Computed properties of W2Ir3Ru3 (P-3m1)

W2Ir3Ru3 was built from NbRu3 (P63/mmc) by making a 2 + 2 superlattice of Ru and Ir (0001) planes, then replacing Nb by W.

How was it computed?
Our DFT code relaxed the cell in r2SCAN, with our DFT code's soft PAW datasets, plane waves to 500 eV, Gaussian smearing of 0.1 eV. A copy was also relaxed with the hybrid HSE06 (our DFT code) and PBEsol (our DFT code).

Computing times, on virtual CPUs of a shared AMD EPYC server
Method | k-points | One run
r2SCAN (our DFT code) | 6×6×4 | 92 s on 1 CPU
PBEsol (our DFT code) | 6×6×4 | 46 s on 1 CPU
SCAN (VASP) | 6×6×4 | not given
MS1 (VASP) | 6×6×4 | not given
HSE06 (our DFT code) | 6×6×4 | 79 s on 8 CPUs
HSE12s+SOC (our DFT code) | 6×6×4 | 6.6 min on 16 CPUs
One run is the wall time to compute the 16-atom cell from scratch, at fixed geometry with those k-points, plus any analysis of its bands, orbitals and charges, which differs between methods.

HSE06 tends to make a metal's bands too wide and its moments too large, so a GGA is often nearer to measurement. The density of states is a broadened average over interpolated bands, and can be 20% or more from the value at the Fermi level itself.

Where are the atoms?
The crystal is trigonal (P-3m1). Its primitive cell in extended XYZ format, in Å:
16
Lattice="5.4791 0 0 -2.7396 4.745 0 0 0 8.7498" pbc="T T T"
W 2.74 1.582 1.034
W 2.74 1.582 5.516
W 0 3.163 3.341
W 0 3.163 7.609
Ir 1.375 3.957 1.082
Ir 1.365 0.788 3.293
Ir 2.74 3.169 3.293
Ir 0 1.576 1.082
Ir -1.375 3.957 1.082
Ir 4.115 0.788 3.293
Ru 1.373 3.956 5.478
Ru 1.366 0.789 7.647
Ru 2.74 3.167 7.647
Ru 0 1.578 5.478
Ru -1.373 3.956 5.478
Ru 4.113 0.789 7.647

What does the calculation predict?
Property | Method and value
Formation energy (eV/atom) | r2SCAN gives −0.274, HSE06 gives −0.345, PBEsol gives −0.271
Volume per atom (Å³) | r2SCAN gives 14.22, HSE06 gives 14.01, PBEsol gives 14.06
Bulk modulus (GPa) | r2SCAN gives 361, HSE06 gives 382, PBEsol gives 367
Density of states within 0.4 eV of E_F (states/eV per atom) | r2SCAN gives 0.52, HSE06 gives 0.33, PBEsol gives 0.58

It has no band gap in r2SCAN, and the states at the Fermi level are mainly Ru d and Ir d. It has none in HSE06 or HSE12s+SOC either.

What is known of its stability?
At 0 K, PBEsol finds no imaginary vibration at the zone centre.